Relaxed structures: ZrCo2P2

In ZrCo2P2, every Zr atom was replaced by Ca, Ti or Hf. Each began in the structure of ZrCo2P2, and the atoms and the lattice relaxed within its symmetry.

ZrCo2P2 (I4/mmm), spin-polarized, relaxed in WC (GPAW):
{"group": "I4/mmm", "cell": {"a": 3.672, "c": 9.308}, "sites": [["Co", "4d", 0, 0.5, 0.25], ["P", "4e", 0, 0, 0.3787], ["Zr", "2a", 0, 0, 0]]}

ZrCo2P2 (I4/mmm), spin-polarized, relaxed in optPBE-vdW (VASP):
{"group": "I4/mmm", "cell": {"a": 3.721, "c": 9.403}, "sites": [["Co", "4d", 0, 0.5, 0.25], ["P", "4e", 0, 0, 0.3783], ["Zr", "2a", 0, 0, 0]]}

ZrCo2P2 (I4/mmm), spin-polarized, relaxed in r2SCAN (GPAW):
{"group": "I4/mmm", "cell": {"a": 3.704, "c": 9.282}, "sites": [["Co", "4d", 0, 0.5, 0.25], ["P", "4e", 0, 0, 0.3776], ["Zr", "2a", 0, 0, 0]]}

CaCo2P2 (I4/mmm), spin-polarized, relaxed in PBEsol (VASP):
{"group": "I4/mmm", "cell": {"a": 3.8, "c": 9.422}, "sites": [["Ca", "2a", 0, 0, 0], ["Co", "4d", 0, 0.5, 0.25], ["P", "4e", 0, 0, 0.3702]]}

CaCo2P2 (I4/mmm), spin-polarized, relaxed in optPBE-vdW (VASP):
{"group": "I4/mmm", "cell": {"a": 3.867, "c": 9.659}, "sites": [["Ca", "2a", 0, 0, 0], ["Co", "4d", 0, 0.5, 0.25], ["P", "4e", 0, 0, 0.3679]]}

CaCo2P2 (I4/mmm), spin-polarized, relaxed in r2SCAN (GPAW):
{"group": "I4/mmm", "cell": {"a": 3.854, "c": 9.539}, "sites": [["Ca", "2a", 0, 0, 0], ["Co", "4d", 0, 0.5, 0.25], ["P", "4e", 0, 0, 0.3663]]}

TiCo2P2 (I4/mmm), spin-polarized, relaxed in optPBE-vdW (VASP):
{"group": "I4/mmm", "cell": {"a": 3.639, "c": 9.294}, "sites": [["Co", "4d", 0, 0.5, 0.25], ["P", "4e", 0, 0, 0.3818], ["Ti", "2a", 0, 0, 0]]}

TiCo2P2 (I4/mmm), spin-polarized, relaxed in r2SCAN (GPAW):
{"group": "I4/mmm", "cell": {"a": 3.623, "c": 9.161}, "sites": [["Co", "4d", 0, 0.5, 0.25], ["P", "4e", 0, 0, 0.3809], ["Ti", "2a", 0, 0, 0]]}

HfCo2P2 (I4/mmm), spin-polarized, relaxed in WC (GPAW):
{"group": "I4/mmm", "cell": {"a": 3.672, "c": 9.214}, "sites": [["Co", "4d", 0, 0.5, 0.25], ["Hf", "2a", 0, 0, 0], ["P", "4e", 0, 0, 0.3794]]}

HfCo2P2 (I4/mmm), spin-polarized, relaxed in optPBE-vdW (VASP):
{"group": "I4/mmm", "cell": {"a": 3.715, "c": 9.292}, "sites": [["Co", "4d", 0, 0.5, 0.25], ["Hf", "2a", 0, 0, 0], ["P", "4e", 0, 0, 0.3794]]}

HfCo2P2 (I4/mmm), spin-polarized, relaxed in r2SCAN (GPAW):
{"group": "I4/mmm", "cell": {"a": 3.697, "c": 9.186}, "sites": [["Co", "4d", 0, 0.5, 0.25], ["Hf", "2a", 0, 0, 0], ["P", "4e", 0, 0, 0.3786]]}

TiCo2P2 (I4/mmm), held on the lattice of ZrCo2P2, spin-polarized, relaxed in PBEsol (VASP):
{"group": "I4/mmm", "cell": {"a": 3.66, "c": 9.284}, "sites": [["Co", "4d", 0, 0.5, 0.25], ["P", "4e", 0, 0, 0.3801], ["Ti", "2a", 0, 0, 0]]}

TiCo2P2 (I4/mmm), held on the lattice of ZrCo2P2, spin-polarized, relaxed in optPBE-vdW (VASP):
{"group": "I4/mmm", "cell": {"a": 3.721, "c": 9.403}, "sites": [["Co", "4d", 0, 0.5, 0.25], ["P", "4e", 0, 0, 0.3801], ["Ti", "2a", 0, 0, 0]]}

TiCo2P2 (I4/mmm), held on the lattice of ZrCo2P2, spin-polarized, relaxed in r2SCAN (GPAW):
{"group": "I4/mmm", "cell": {"a": 3.704, "c": 9.279}, "sites": [["Co", "4d", 0, 0.5, 0.25], ["P", "4e", 0, 0, 0.3792], ["Ti", "2a", 0, 0, 0]]}
